SnC2N2Se2 (P-1)

This crystal was modelled from SnC2N2S2 (P-1) by replacing S by Se.

VASP relaxed the cell in r2SCAN+rVV10, with PBE PAW potentials (C, N, Se, Sn_d), a 520 eV cutoff, Gaussian smearing of 0.02 eV. That geometry also served for the hybrid HSE06 (VASP) and the hybrid DD-r2SCANH (VASP). A copy was also relaxed with rev-vdW-DF2 (VASP).

Computing times, on virtual CPUs of a shared Intel Xeon server
Method | k-points | One run
r2SCAN+rVV10 (VASP) | 5×4×3 | 3.7 min on 8 CPUs
rev-vdW-DF2 (VASP) | 5×4×3 | 3.7 min on 4 CPUs
LAK (VASP) | 5×4×3 | 11 min on 2 CPUs
DD-r2SCANH (VASP) | 3×3×2 | 3.1 min on 16 CPUs
HSE06 (VASP) | 4×3×2 | 8.2 min on 16 CPUs
One run is the wall time to compute the 14-atom cell from scratch, at fixed geometry with those k-points, plus any analysis of its bands, orbitals and charges, which differs between methods. One run of DD-r2SCANH (VASP) leaves out the run for its permittivity. Semilocal runs correct the energies, forces and stresses of HSE06 (VASP) for a coarse k-mesh, and a single run's time leaves them out.

The DD-r2SCANH k-mesh misses a band edge, which was reached by a step of 0.36 eV along the r2SCAN+rVV10 bands. The formation energy's elemental references include diamond-cubic C. DD-r2SCANH is a dielectric-dependent global hybrid on r2SCAN, whose share of exact exchange is 1/ε∞. By the cell's electronic permittivity in PBEsol, 1/ε∞ is 17.5%. The HSE06 k-mesh is coarse, which can put its gap about 0.05 eV off.

The crystal is triclinic, P-1 (No. 2), with a = 5.011 Å, b = 5.814 Å, c = 10.366 Å, α = 99.9°, β = 97.2°, γ = 93.8°. Its sites are C 2i (0.182, 0.420, 0.8708), 2i (0.192, 0.748, 0.5028); N 2i (0.069, 0.772, 0.5927), 2i (0.867, 0.393, 0.1505); Se 2i (0.268, 0.142, 0.9030), 2i (0.390, 0.720, 0.3714); Sn 2i (0.183, 0.188, 0.2468).

In r2SCAN+rVV10 it is unstable against its elements.

Property | Method and value
Band gap (eV) | r2SCAN+rVV10 gives 2.34, HSE06 gives 2.85, rev-vdW-DF2 gives 2.10, DD-r2SCANH gives 3.30
Formation energy (eV/atom) | r2SCAN+rVV10 gives 0.216, rev-vdW-DF2 gives 0.239
Volume per atom (Å³) | r2SCAN+rVV10 gives 21.00, rev-vdW-DF2 gives 21.18
Harmonic-mean electron mass (m_e) | r2SCAN+rVV10 gives 1.193, rev-vdW-DF2 gives 1.178
Harmonic-mean hole mass (m_e) | r2SCAN+rVV10 gives 0.64

In r2SCAN+rVV10 the gap is indirect; the valence edge is mainly Se p and Sn s.